Relaxed structures: AlB3N2P2

In AlB3N2P2, a fraction x of the P atoms was replaced by As. Every composition used one cell of 8 atoms with 2 of these sites, and the atoms and the lattice relaxed.

AlB3N2P2 (Imm2), relaxed in r2SCAN (VASP):
{"group": "Imm2", "cell": {"a": 2.995, "b": 14.677, "c": 5.019}, "sites": [["Al", "2b", 0, 0.5, 0.3258], ["B", "2a", 0, 0, 0.3407], ["B", "4d", 0, 0.2438, 0.0045], ["N", "2a", 0, 0, 0.626], ["N", "2b", 0, 0.5, 0.6952], ["P", "4d", 0, 0.2968, 0.335]]}

AlB3N2P2 (Imm2), relaxed in PBE (VASP):
{"group": "Imm2", "cell": {"a": 3.003, "b": 15.259, "c": 5.025}, "sites": [["Al", "2b", 0, 0.5, 0.3206], ["B", "2a", 0, 0, 0.3339], ["B", "4d", 0, 0.243, 0.011], ["N", "2a", 0, 0, 0.6199], ["N", "2b", 0, 0.5, 0.6903], ["P", "4d", 0, 0.2969, 0.34]]}

AlB3N2AsP (Cm), unstable to distortion according to a learned potential, relaxed in PBE (VASP):
{"group": "Cm", "cell": {"a": 17.004, "b": 3.042, "c": 4.967, "beta": 106.49}, "sites": [["Al", "2a", 0.0079, 0.5, 0.193], ["As", "2a", 0.3013, 0, 0.9589], ["B", "2a", 0.0047, 0, 0.6752], ["B", "2a", 0.2319, 0, 0.2196], ["B", "2a", 0.2515, 0.5, 0.7288], ["N", "2a", 0.0046, 0, 0.387], ["N", "2a", 0.0049, 0.5, 0.8188], ["P", "2a", 0.1932, 0.5, 0.3521]]}

AlB3N2As2 (Imm2), unstable to distortion according to a learned potential, relaxed in PBE (VASP):
{"group": "Imm2", "cell": {"a": 3.081, "b": 17.242, "c": 4.918}, "sites": [["Al", "2b", 0, 0.5, 0.6901], ["As", "4d", 0, 0.3092, 0.6576], ["B", "2a", 0, 0, 0.6739], ["B", "4d", 0, 0.2383, 0.9765], ["N", "2a", 0, 0, 0.3839], ["N", "2b", 0, 0.5, 0.3173]]}
